Relaxed structures: RbCeS2

In RbCeS2, a fraction x of the Rb atoms was replaced by Na. Every composition used one cell of 12 atoms with 3 of these sites, and the atoms and the lattice relaxed.

RbCeS2 (R-3m), spin-polarized, relaxed in SOGGA11 (VASP):
{"group": "R-3m", "cell": {"a": 4.304, "c": 23.861}, "sites": [["Ce", "3b", 0, 0, 0.5], ["Rb", "3a", 0, 0, 0], ["S", "6c", 0, 0, 0.2278]]}

RbCeS2 (R-3m), spin-polarized, relaxed in HSE03 (our DFT code):
{"group": "R-3m", "cell": {"a": 4.266, "c": 22.966}, "sites": [["Ce", "3b", 0, 0, 0.5], ["Rb", "3a", 0, 0, 0], ["S", "6c", 0, 0, 0.2322]]}

Rb2NaCe3S6 (C2/m), spin-polarized, relaxed in SOGGA11 (VASP):
{"group": "C2/m", "cell": {"a": 7.368, "b": 12.759, "c": 7.94, "beta": 107.98}, "sites": [["Ce", "2d", 0, 0.5, 0.5], ["Ce", "4h", 0, 0.1666, 0.5], ["Na", "2a", 0, 0, 0], ["Rb", "4g", 0, 0.3335, 0], ["S", "4i", 0.2204, 0, 0.6967], ["S", "8j", 0.2374, 0.3389, 0.6957]]}

Rb2NaCe3S6 (C2/m), spin-polarized, relaxed in r2SCAN (our DFT code):
{"group": "C2/m", "cell": {"a": 7.361, "b": 12.747, "c": 7.771, "beta": 108.36}, "sites": [["Ce", "2d", 0, 0.5, 0.5], ["Ce", "4h", 0, 0.1666, 0.5], ["Na", "2a", 0, 0, 0], ["Rb", "4g", 0, 0.3333, 0], ["S", "4i", 0.2277, 0, 0.7066], ["S", "8j", 0.2388, 0.337, 0.7056]]}

Rb2NaCe3S6 (C2/m), spin-polarized, relaxed in HSE03 (our DFT code):
{"group": "C2/m", "cell": {"a": 7.357, "b": 12.74, "c": 7.786, "beta": 108.31}, "sites": [["Ce", "2d", 0, 0.5, 0.5], ["Ce", "4h", 0, 0.1665, 0.5], ["Na", "2a", 0, 0, 0], ["Rb", "4g", 0, 0.3333, 0], ["S", "4i", 0.2279, 0, 0.7057], ["S", "8j", 0.2381, 0.3367, 0.7046]]}

RbNa2Ce3S6 (C2/m), spin-polarized, relaxed in HSE03 (our DFT code):
{"group": "C2/m", "cell": {"a": 7.309, "b": 12.657, "c": 7.464, "beta": 109.03}, "sites": [["Ce", "2c", 0, 0, 0.5], ["Ce", "4h", 0, 0.3335, 0.5], ["Na", "4g", 0, 0.1675, 0], ["Rb", "2b", 0, 0.5, 0], ["S", "4i", 0.2471, 0.5, 0.7162], ["S", "8j", 0.2344, 0.171, 0.7168]]}

NaCeS2 (R-3m), spin-polarized, relaxed in HSE03 (our DFT code):
{"group": "R-3m", "cell": {"a": 4.172, "c": 19.934}, "sites": [["Ce", "3b", 0, 0, 0.5], ["Na", "3a", 0, 0, 0], ["S", "6c", 0, 0, 0.2443]]}
